Relaxed structures: WMo14Al

One point defect at a time was put into WMo14Al: Mo vacancy (site 2 of 5); Mo vacancy (site 3 of 5). The perfect cell has 32 atoms. Its lattice was held, and the atoms relaxed.

WMo14Al (P4/mmm), relaxed in r2SCAN+SOC:
{"group": "P4/mmm", "cell": {"a": 6.293, "c": 6.297}, "sites": [["Al", "1c", 0.5, 0.5, 0], ["Mo", "1b", 0, 0, 0.5], ["Mo", "1d", 0.5, 0.5, 0.5], ["Mo", "2e", 0, 0.5, 0.5], ["Mo", "2f", 0, 0.5, 0], ["Mo", "8r", 0.2482, 0.2482, 0.2521], ["W", "1a", 0, 0, 0]]}

A neutral Mo vacancy (site 2 of 5) in WMo14Al (P4/mmm), 32-atom cell, relaxed in r2SCAN:
{"group": "I4/mmm", "cell": {"a": 8.898, "c": 12.59}, "sites": [["Al", "4e", 0, 0, 0.2475], ["Mo", "2a", 0, 0, 0], ["Mo", "4c", 0, 0.5, 0], ["Mo", "8f", 0.25, 0.25, 0.25], ["Mo", "8h", 0.2483, 0.2483, 0.5], ["Mo", "16n", 0, 0.2493, 0.3767], ["Mo", "16n", 0, 0.2518, 0.1232], ["W", "4d", 0, 0.5, 0.25]]}

A neutral Mo vacancy (site 2 of 5) in WMo14Al (P4/mmm), 32-atom cell, relaxed in PBEsol:
{"group": "I4/mmm", "cell": {"a": 8.841, "c": 12.509}, "sites": [["Al", "4e", 0, 0, 0.2479], ["Mo", "2a", 0, 0, 0], ["Mo", "4c", 0, 0.5, 0], ["Mo", "8f", 0.25, 0.25, 0.25], ["Mo", "8h", 0.2484, 0.2484, 0.5], ["Mo", "16n", 0, 0.2489, 0.3769], ["Mo", "16n", 0, 0.2516, 0.1232], ["W", "4d", 0, 0.5, 0.25]]}

A neutral Mo vacancy (site 2 of 5) in WMo14Al (P4/mmm), 32-atom cell, relaxed in r2SCAN+SOC:
{"group": "I4/mmm", "cell": {"a": 8.9, "c": 12.594}, "sites": [["Al", "4e", 0, 0, 0.2476], ["Mo", "2a", 0, 0, 0], ["Mo", "4c", 0, 0.5, 0], ["Mo", "8f", 0.25, 0.25, 0.25], ["Mo", "8h", 0.2482, 0.2482, 0.5], ["Mo", "16n", 0, 0.2493, 0.3767], ["Mo", "16n", 0, 0.2518, 0.1232], ["W", "4d", 0, 0.5, 0.25]]}

A neutral Mo vacancy (site 3 of 5) in WMo14Al (P4/mmm), 32-atom cell, relaxed in r2SCAN:
{"group": "Fmmm", "cell": {"a": 12.584, "b": 12.584, "c": 12.59}, "sites": [["Al", "8c", 0, 0.25, 0.25], ["Mo", "4b", 0, 0, 0.5], ["Mo", "8e", 0.25, 0.25, 0], ["Mo", "8f", 0.25, 0.25, 0.25], ["Mo", "8g", 0.2486, 0, 0], ["Mo", "8h", 0, 0.2482, 0], ["Mo", "8i", 0, 0, 0.2482], ["Mo", "32p", 0.1254, 0.123, 0.1229], ["Mo", "32p", 0.1265, 0.124, 0.3762], ["W", "8d", 0.25, 0, 0.25]]}

A neutral Mo vacancy (site 3 of 5) in WMo14Al (P4/mmm), 32-atom cell, relaxed in PBEsol:
{"group": "Fmmm", "cell": {"a": 12.504, "b": 12.504, "c": 12.509}, "sites": [["Al", "8c", 0, 0.25, 0.25], ["Mo", "4b", 0, 0, 0.5], ["Mo", "8e", 0.25, 0.25, 0], ["Mo", "8f", 0.25, 0.25, 0.25], ["Mo", "8g", 0.2489, 0, 0], ["Mo", "8h", 0, 0.248, 0], ["Mo", "8i", 0, 0, 0.248], ["Mo", "32p", 0.1252, 0.1229, 0.1228], ["Mo", "32p", 0.1263, 0.124, 0.3762], ["W", "8d", 0.25, 0, 0.25]]}

A neutral Mo vacancy (site 3 of 5) in WMo14Al (P4/mmm), 32-atom cell, relaxed in r2SCAN+SOC:
{"group": "Fmmm", "cell": {"a": 12.587, "b": 12.587, "c": 12.594}, "sites": [["Al", "8c", 0, 0.25, 0.25], ["Mo", "4b", 0, 0, 0.5], ["Mo", "8e", 0.25, 0.25, 0], ["Mo", "8f", 0.25, 0.25, 0.25], ["Mo", "8g", 0.2486, 0, 0], ["Mo", "8h", 0, 0.2482, 0], ["Mo", "8i", 0, 0, 0.2482], ["Mo", "32p", 0.1254, 0.123, 0.1229], ["Mo", "32p", 0.1264, 0.124, 0.3762], ["W", "8d", 0.25, 0, 0.25]]}
